Relaxed structures: Y4Ge2N

Films of Y4Ge2N with (001) faces were cut to different thicknesses. Each has the bulk's composition, and bare surfaces. Indices refer to the conventional cell of the ordered crystal (I4/mmm). The in-plane lattice was held at the bulk's, and all atoms relaxed.

Y4Ge2N (I4/mmm), relaxed in PBEsol:
{"group": "I4/mmm", "cell": {"a": 4.539, "c": 15.079}, "sites": [["Ge", "4e", 0, 0, 0.3619], ["N", "2a", 0, 0, 0], ["Y", "4c", 0, 0.5, 0], ["Y", "4e", 0, 0, 0.1686]]}

Y4Ge2N (I4/mmm), relaxed in r2SCAN+rVV10:
{"group": "I4/mmm", "cell": {"a": 4.562, "c": 15.22}, "sites": [["Ge", "4e", 0, 0, 0.3618], ["N", "2a", 0, 0, 0], ["Y", "4c", 0, 0.5, 0], ["Y", "4e", 0, 0, 0.1697]]}

The (001) surface of Y4Ge2N (I4/mmm), 7.5 Å film, relaxed in r2SCAN:
7
Lattice="4.575 0 0 0 4.575 0 0 0 18.0842" pbc="T T F"
Y 2.287 2.287 6.615
Ge 0 0 6.904
Y 2.287 0 9.042
Y 0 2.287 9.042
N 2.287 2.287 9.042
Ge 0 0 11.18
Y 2.287 2.287 11.469

The (001) surface of Y4Ge2N (I4/mmm), 7.5 Å film, relaxed in PBEsol:
7
Lattice="4.5393 0 0 0 4.5393 0 0 0 18.0842" pbc="T T F"
Y 2.27 2.27 6.653
Ge 0 0 6.925
Y 2.27 0 9.042
Y 0 2.27 9.042
N 2.27 2.27 9.042
Ge 0 0 11.159
Y 2.27 2.27 11.431

The (001) surface of Y4Ge2N (I4/mmm), 7.5 Å film, relaxed in r2SCAN+rVV10:
7
Lattice="4.5618 0 0 0 4.5618 0 0 0 18.0842" pbc="T T F"
Y 2.281 2.281 6.614
Ge 0 0 6.91
Y 2.281 0 9.042
Y 0 2.281 9.042
N 2.281 2.281 9.042
Ge 0 0 11.174
Y 2.281 2.281 11.47

The (001) surface of Y4Ge2N (I4/mmm), 15.1 Å film, relaxed in r2SCAN:
14
Lattice="4.575 0 0 0 4.575 0 0 0 25.6236" pbc="T T F"
Y 2.287 2.287 6.474
Ge 0 0 6.785
N 2.287 2.287 8.756
Y 2.287 0 8.963
Y 0 2.287 8.963
Ge 0 0 11.055
Y 2.287 2.287 11.644
Y 0 0 13.979
Ge 2.287 2.287 14.568
Y 2.287 0 16.661
Y 0 2.287 16.661
N 0 0 16.868
Ge 2.287 2.287 18.838
Y 0 0 19.15

The (001) surface of Y4Ge2N (I4/mmm), 15.1 Å film, relaxed in PBEsol:
14
Lattice="4.5393 0 0 0 4.5393 0 0 0 25.6236" pbc="T T F"
Y 2.27 2.27 6.585
Ge 0 0 6.875
N 2.27 2.27 8.864
Y 2.27 0 9.035
Y 0 2.27 9.035
Ge 0 0 11.09
Y 2.27 2.27 11.626
Y 0 0 13.997
Ge 2.27 2.27 14.534
Y 2.27 0 16.588
Y 0 2.27 16.588
N 0 0 16.759
Ge 2.27 2.27 18.749
Y 0 0 19.038

The (001) surface of Y4Ge2N (I4/mmm), 15.1 Å film, relaxed in r2SCAN+rVV10:
14
Lattice="4.5618 0 0 0 4.5618 0 0 0 25.6236" pbc="T T F"
Y 2.281 2.281 6.489
Ge 0 0 6.805
N 2.281 2.281 8.774
Y 2.281 0 8.978
Y 0 2.281 8.978
Ge 0 0 11.061
Y 2.281 2.281 11.646
Y 0 0 13.978
Ge 2.281 2.281 14.562
Y 2.281 0 16.646
Y 0 2.281 16.646
N 0 0 16.85
Ge 2.281 2.281 18.818
Y 0 0 19.135

The (001) surface of Y4Ge2N (I4/mmm), 22.6 Å film, relaxed in r2SCAN:
21
Lattice="4.575 0 0 0 4.575 0 0 0 33.163" pbc="T T F"
Y 2.287 2.287 6.436
Ge 0 0 6.744
N 2.287 2.287 8.73
Y 2.287 0 8.917
Y 0 2.287 8.917
Ge 0 0 11.018
Y 2.287 2.287 11.579
Y 0 0 13.979
Ge 2.287 2.287 14.476
N 0 0 16.582
Y 2.287 0 16.582
Y 0 2.287 16.582
Ge 2.287 2.287 18.687
Y 0 0 19.184
Y 2.287 2.287 21.584
Ge 0 0 22.145
Y 2.287 0 24.246
Y 0 2.287 24.246
N 2.287 2.287 24.433
Ge 0 0 26.419
Y 2.287 2.287 26.727

The (001) surface of Y4Ge2N (I4/mmm), 22.6 Å film, relaxed in PBEsol:
21
Lattice="4.5393 0 0 0 4.5393 0 0 0 33.163" pbc="T T F"
Y 2.27 2.27 6.6
Ge 0 0 6.886
N 2.27 2.27 8.895
Y 2.27 0 9.038
Y 0 2.27 9.038
Ge 0 0 11.099
Y 2.27 2.27 11.609
Y 0 0 14.031
Ge 2.27 2.27 14.502
N 0 0 16.582
Y 2.27 0 16.582
Y 0 2.27 16.582
Ge 2.27 2.27 18.661
Y 0 0 19.132
Y 2.27 2.27 21.554
Ge 0 0 22.064
Y 2.27 0 24.125
Y 0 2.27 24.125
N 2.27 2.27 24.268
Ge 0 0 26.277
Y 2.27 2.27 26.563

The (001) surface of Y4Ge2N (I4/mmm), 22.6 Å film, relaxed in r2SCAN+rVV10:
21
Lattice="4.5618 0 0 0 4.5618 0 0 0 33.163" pbc="T T F"
Y 2.281 2.281 6.461
Ge 0 0 6.775
N 2.281 2.281 8.76
Y 2.281 0 8.943
Y 0 2.281 8.943
Ge 0 0 11.036
Y 2.281 2.281 11.592
Y 0 0 13.987
Ge 2.281 2.281 14.483
N 0 0 16.582
Y 2.281 0 16.582
Y 0 2.281 16.582
Ge 2.281 2.281 18.68
Y 0 0 19.176
Y 2.281 2.281 21.571
Ge 0 0 22.127
Y 2.281 0 24.22
Y 0 2.281 24.22
N 2.281 2.281 24.403
Ge 0 0 26.388
Y 2.281 2.281 26.702
